Relaxed structures: HfPt4Ni3

In HfPt4Ni3, one Ni atom in 12 (next to 4 Ni and 8 Pt) was replaced by Al, Fe or Co. All runs used one cell of 32 atoms, in which the atoms and the lattice relaxed.

HfPt4Ni3 (C2/m), spin-polarized, relaxed in r2SCAN:
{"group": "C2/m", "cell": {"a": 5.52, "b": 5.519, "c": 7.927, "beta": 110.28}, "sites": [["Hf", "2a", 0, 0, 0], ["Ni", "2b", 0, 0.5, 0], ["Ni", "4i", 0.2487, 0.5, 0.4939], ["Pt", "8j", 0.12, 0.2505, 0.7391]]}

Al substituting for Ni (next to 4 Ni and 8 Pt) in HfPt4Ni3 (C2/m), 1 in 12, spin-polarized, relaxed in r2SCAN:
32
Lattice="-7.8249 0.0007 -0.0004 -0.0007 7.8249 0.0004 1.9557 1.9557 -7.4318" pbc="T T T"
Ni -3.908 3.917 -7.429
Ni -0.006 3.913 -7.417
Hf -1.955 5.87 -7.422
Ni -3.913 7.82 -7.417
Pt -3.914 1.955 -5.525
Pt 0.003 1.954 -5.492
Pt -5.87 3.911 -5.525
Pt -1.953 3.908 -5.463
Pt -3.918 5.872 -5.463
Pt 0 5.873 -5.488
Pt -5.871 7.828 -5.492
Pt -1.952 7.826 -5.488
Ni -3.941 3.885 -3.759
Ni 0.021 3.872 -3.763
Ni -3.954 7.847 -3.763
Ni 0.036 7.862 -3.768
Ni -5.862 1.963 -3.67
Ni -1.969 1.953 -3.68
Ni -5.873 5.856 -3.68
Al -1.959 5.866 -3.652
Pt 0.019 5.868 -1.973
Pt -1.958 7.845 -1.973
Pt -3.911 1.96 -1.94
Pt 0.001 1.957 -1.916
Pt -5.866 3.915 -1.94
Pt -1.958 3.898 -1.933
Pt -3.928 5.868 -1.933
Pt -5.868 7.827 -1.916
Hf -3.906 0.001 -0.005
Hf 0 3.919 -0.005
Ni -1.955 5.871 -0.012
Hf -0.008 7.818 -0.008

Al substituting for Ni (next to 4 Ni and 8 Pt) in HfPt4Ni3 (C2/m), 1 in 12, spin-polarized, relaxed in PBEsol (doubtful: it relaxed to a cell whose proportions differ from the given one's by over 8%):
32
Lattice="-7.7536 0.0005 0.0005 -0.0005 7.7536 -0.0005 1.9387 1.9387 -7.4029" pbc="T T T"
Ni 0 3.878 -7.388
Hf -1.936 5.818 -7.391
Ni -3.876 7.754 -7.388
Pt -3.877 1.939 -5.484
Pt 0.001 1.937 -5.481
Pt -5.815 3.877 -5.484
Pt -1.938 3.871 -5.457
Pt -3.883 5.816 -5.457
Pt 0.006 5.817 -5.454
Pt -5.817 7.755 -5.481
Pt -1.937 7.76 -5.454
Ni -5.81 1.944 -3.669
Ni -1.943 1.944 -3.674
Ni -3.907 3.847 -3.734
Ni 0.031 3.846 -3.735
Ni -5.81 5.811 -3.674
Al -1.942 5.813 -3.65
Ni -3.908 7.785 -3.735
Ni 0.03 7.784 -3.735
Pt -3.88 1.94 -1.922
Pt 0.003 1.938 -1.933
Pt -5.814 3.874 -1.922
Pt -1.94 3.855 -1.936
Pt -3.899 5.814 -1.936
Pt 0.022 5.815 -1.948
Pt -5.816 7.757 -1.933
Pt -1.939 7.776 -1.948
Ni -5.815 1.939 -0.003
Hf -0.003 3.88 -0.008
Ni -1.939 5.815 -0.016
Hf -3.874 7.751 -0.008
Hf -0.003 7.751 -0.004

Fe substituting for Ni (next to 4 Ni and 8 Pt) in HfPt4Ni3 (C2/m), 1 in 12, spin-polarized, relaxed in r2SCAN:
32
Lattice="-7.8102 0.0018 0.0002 -0.0018 7.8102 -0.0002 1.9523 1.9523 -7.4557" pbc="T T T"
Ni -3.903 3.909 -7.454
Hf -1.956 5.856 -7.455
Hf 1.947 9.759 -7.452
Ni -0.002 3.904 -7.442
Ni -3.908 7.81 -7.442
Pt -3.906 1.954 -5.529
Pt 0 1.952 -5.493
Pt -5.858 3.906 -5.529
Pt -1.951 3.9 -5.5
Pt -3.912 5.861 -5.5
Pt 0 5.862 -5.529
Pt -5.86 7.812 -5.493
Pt -1.95 7.812 -5.529
Ni -3.907 3.905 -3.771
Ni -0.004 3.898 -3.776
Ni -3.914 7.808 -3.776
Ni 0 7.812 -3.781
Ni -1.96 1.948 -3.687
Ni -5.858 1.954 -3.682
Ni -5.864 5.852 -3.687
Fe -1.953 5.859 -3.678
Pt -3.905 1.956 -1.958
Pt -5.856 3.907 -1.958
Pt 0.014 5.857 -1.96
Pt -1.955 7.826 -1.96
Pt 0.002 1.953 -1.925
Pt -1.955 3.898 -1.93
Pt -3.914 5.857 -1.93
Pt -5.859 7.814 -1.925
Hf -3.902 0.005 -0.006
Hf -7.807 3.91 -0.006
Ni -1.949 5.863 0.001

Fe substituting for Ni (next to 4 Ni and 8 Pt) in HfPt4Ni3 (C2/m), 1 in 12, spin-polarized, relaxed in PBEsol (doubtful: it relaxed to a cell whose proportions differ from the given one's by over 8%):
32
Lattice="-7.7336 0.0004 0.0002 -0.0004 7.7336 -0.0002 1.9335 1.9335 -7.4244" pbc="T T T"
Hf -5.799 1.935 -7.417
Ni 0.001 3.866 -7.413
Ni -3.868 7.735 -7.413
Pt -3.866 1.934 -5.484
Pt -0.001 1.932 -5.482
Pt -5.8 3.868 -5.484
Pt -1.934 3.865 -5.492
Pt -3.869 5.8 -5.492
Pt 0.002 5.801 -5.491
Pt -5.802 7.733 -5.482
Pt -1.933 7.736 -5.491
Ni -5.799 1.935 -3.677
Ni -1.935 1.935 -3.681
Ni -3.86 3.874 -3.746
Ni -0.007 3.874 -3.748
Ni -5.799 5.799 -3.681
Fe -1.934 5.8 -3.668
Ni -3.86 7.727 -3.748
Ni -0.009 7.725 -3.746
Pt -3.868 1.934 -1.942
Pt 0.001 1.932 -1.943
Pt -5.8 3.866 -1.942
Pt -1.933 3.857 -1.934
Pt -3.877 5.801 -1.934
Pt 0.011 5.801 -1.935
Pt -5.802 7.735 -1.943
Pt -1.932 7.744 -1.935
Hf -3.868 0.002 -0.007
Ni -5.801 1.932 -0.006
Hf -3.868 3.866 0.001
Hf 0.001 3.866 -0.007
Ni -1.932 5.802 0

Co substituting for Ni (next to 4 Ni and 8 Pt) in HfPt4Ni3 (C2/m), 1 in 12, spin-polarized, relaxed in r2SCAN:
32
Lattice="-7.8033 0.0002 -0.0009 -0.0002 7.8033 0.0009 1.9499 1.9499 -7.4545" pbc="T T T"
Ni -0.001 3.9 -7.445
Ni -3.904 7.803 -7.445
Hf 1.947 9.751 -7.45
Pt -3.903 1.949 -5.526
Pt 0.001 1.95 -5.489
Pt -5.854 3.901 -5.526
Pt -1.951 3.895 -5.509
Pt -3.908 5.853 -5.509
Pt 0.001 5.856 -5.532
Pt -5.854 7.804 -5.489
Pt -1.948 7.804 -5.532
Ni -3.895 3.908 -3.771
Ni -0.013 3.9 -3.772
Ni -3.904 7.79 -3.772
Ni -0.002 7.801 -3.774
Ni -1.959 1.946 -3.686
Ni -5.85 1.954 -3.68
Ni -5.857 5.845 -3.686
Co -1.954 5.85 -3.683
Pt -3.898 1.953 -1.961
Pt -5.85 3.906 -1.961
Pt 0.01 5.853 -1.953
Pt -1.95 7.813 -1.953
Pt -0.001 1.951 -1.921
Pt -1.951 3.898 -1.928
Pt -3.905 5.853 -1.928
Pt -5.853 7.803 -1.921
Hf -3.899 0.004 -0.004
Ni -5.852 1.951 -0.001
Hf -7.799 3.905 -0.004
Hf -3.906 3.898 -0.002
Ni -1.947 5.857 -0.003

Co substituting for Ni (next to 4 Ni and 8 Pt) in HfPt4Ni3 (C2/m), 1 in 12, spin-polarized, relaxed in PBEsol (doubtful: it relaxed to a cell whose proportions differ from the given one's by over 8%):
32
Lattice="-7.7261 0.0004 0.0002 -0.0004 7.7261 -0.0002 1.9316 1.9316 -7.4247" pbc="T T T"
Hf -5.793 1.934 -7.418
Ni 0.001 3.862 -7.421
Ni -3.865 7.728 -7.421
Ni 0.001 7.728 -7.42
Pt -3.861 1.932 -5.483
Pt -0.002 1.931 -5.483
Pt -5.795 3.865 -5.483
Pt -1.932 3.864 -5.493
Pt -3.862 5.795 -5.493
Pt -0.001 5.795 -5.492
Pt -5.796 7.725 -5.483
Pt -1.931 7.725 -5.492
Ni -5.794 1.932 -3.675
Ni -1.931 1.932 -3.678
Ni -3.852 3.875 -3.748
Ni -0.012 3.875 -3.749
Ni -5.795 5.795 -3.678
Co -1.932 5.794 -3.669
Ni -3.852 7.714 -3.749
Ni -0.012 7.714 -3.748
Pt -3.861 1.932 -1.943
Pt -0.002 1.931 -1.942
Pt -5.795 3.865 -1.943
Pt -1.931 3.862 -1.934
Pt -3.864 5.795 -1.934
Pt 0.001 5.796 -1.933
Pt -5.796 7.725 -1.942
Pt -1.931 7.727 -1.933
Hf -3.865 0.002 -0.004
Ni -5.796 1.93 -0.006
Hf -7.724 3.862 -0.004
Hf -3.865 3.861 -0.002
